Relaxed structures: TaNb2N3

The amount of S in TaNb2N3 was varied, by putting it in place of one N atom (next to 5 Nb and 1 Ta) in cells of 24 and 12 atoms. In each cell the atoms and the lattice relaxed.

TaNb2N3 (Pmn21), relaxed in r2SCAN (VASP):
{"group": "Pmn2_1", "cell": {"a": 2.948, "b": 8.643, "c": 5.108}, "sites": [["N", "2a", 0, 0.1676, 0.3311], ["N", "2a", 0, 0.4993, 0.3333], ["N", "2a", 0, 0.8331, 0.3357], ["Nb", "2a", 0, 0.0005, 0.6667], ["Nb", "2a", 0, 0.333, 0.6675], ["Ta", "2a", 0, 0.6665, 0.6658]]}

TaNb2N3 (Pmn21), relaxed in PBE (VASP):
{"group": "Pmn2_1", "cell": {"a": 2.957, "b": 8.664, "c": 5.122}, "sites": [["N", "2a", 0, 0.1673, 0.3312], ["N", "2a", 0, 0.4994, 0.3333], ["N", "2a", 0, 0.8332, 0.3355], ["Nb", "2a", 0, 0.0005, 0.6667], ["Nb", "2a", 0, 0.3329, 0.6675], ["Ta", "2a", 0, 0.6665, 0.6658]]}

S substituting for N (next to 5 Nb and 1 Ta) in TaNb2N3 (Pmn21), 8.33% S, relaxed in r2SCAN (VASP):
24
Lattice="-2.9833 0.0016 -5.1679 2.9833 0.0016 -5.1679 0 -8.7437 0.0028" pbc="T T T"
N 0 -7.241 -8.625
N 0 -4.407 -8.613
S 0 -1.451 -8.609
Nb 0 -5.83 -6.895
Nb 0 -8.68 -6.821
Ta 0 -2.975 -6.824
N -1.502 -7.256 -6.021
N 1.502 -7.256 -6.021
N -1.503 -4.385 -6.033
N 1.503 -4.385 -6.033
N -1.474 -1.473 -6.029
N 1.474 -1.473 -6.029
Nb -1.434 -8.688 -4.338
Nb 1.434 -8.688 -4.338
Ta -1.501 -5.826 -4.304
Ta 1.501 -5.826 -4.304
Nb -1.436 -2.967 -4.331
Nb 1.436 -2.967 -4.331
N 0 -1.463 -3.453
N 0 -7.249 -3.445
N 0 -4.4 -3.431
Nb 0 -8.74 -1.72
Nb 0 -5.832 -1.717
Ta 0 -2.914 -1.724

S substituting for N (next to 5 Nb and 1 Ta) in TaNb2N3 (Pmn21), 8.33% S, relaxed in PBE (VASP):
24
Lattice="-2.9919 0.002 -5.182 2.9919 0.002 -5.182 0 -8.7646 0.0033" pbc="T T T"
N 0 -7.261 -8.647
N 0 -4.414 -8.635
S 0 -1.452 -8.635
Nb 0 -5.845 -6.913
Nb 0 -8.7 -6.84
Ta 0 -2.981 -6.842
N -1.506 -7.274 -6.038
N 1.506 -7.274 -6.038
N -1.507 -4.398 -6.049
N 1.507 -4.398 -6.049
N -1.478 -1.473 -6.045
N 1.478 -1.473 -6.045
Nb -1.437 -8.708 -4.35
Nb 1.437 -8.708 -4.35
Ta -1.505 -5.84 -4.316
Ta 1.505 -5.84 -4.316
Nb -1.44 -2.974 -4.342
Nb 1.44 -2.974 -4.342
N 0 -7.268 -3.453
N 0 -1.465 -3.463
N 0 -4.41 -3.439
Nb 0 -8.761 -1.724
Nb 0 -5.846 -1.721
Ta 0 -2.92 -1.729

S substituting for N (next to 5 Nb and 1 Ta) in TaNb2N3 (Pmn21), 16.7% S, relaxed in r2SCAN (VASP):
12
Lattice="-3.0064 0 0 0 0.0027 -5.2301 0 -8.8613 0.0046" pbc="T T T"
Nb -1.503 -8.738 -4.419
Ta -1.503 -5.903 -4.355
Nb -1.503 -3.07 -4.41
N 0 -7.313 -3.496
N 0 -4.491 -3.481
S 0 -1.472 -3.49
Nb 0 -5.91 -1.753
Nb 0 -8.799 -1.664
Ta 0 -3.014 -1.667
N -1.503 -7.328 -0.872
N -1.503 -4.469 -0.886
N -1.503 -1.506 -0.856

S substituting for N (next to 5 Nb and 1 Ta) in TaNb2N3 (Pmn21), 16.7% S, relaxed in PBE (VASP):
12
Lattice="-3.0147 0 0 0 0.0036 -5.2433 0 -8.8833 0.0061" pbc="T T T"
Nb -1.507 -8.759 -4.429
Ta -1.507 -5.918 -4.365
Nb -1.507 -3.077 -4.419
N 0 -7.333 -3.502
N 0 -4.5 -3.487
S 0 -1.473 -3.501
Nb 0 -5.925 -1.756
Nb 0 -8.822 -1.667
Ta 0 -3.02 -1.671
N -1.507 -7.347 -0.875
N -1.507 -4.482 -0.887
N -1.507 -1.506 -0.859
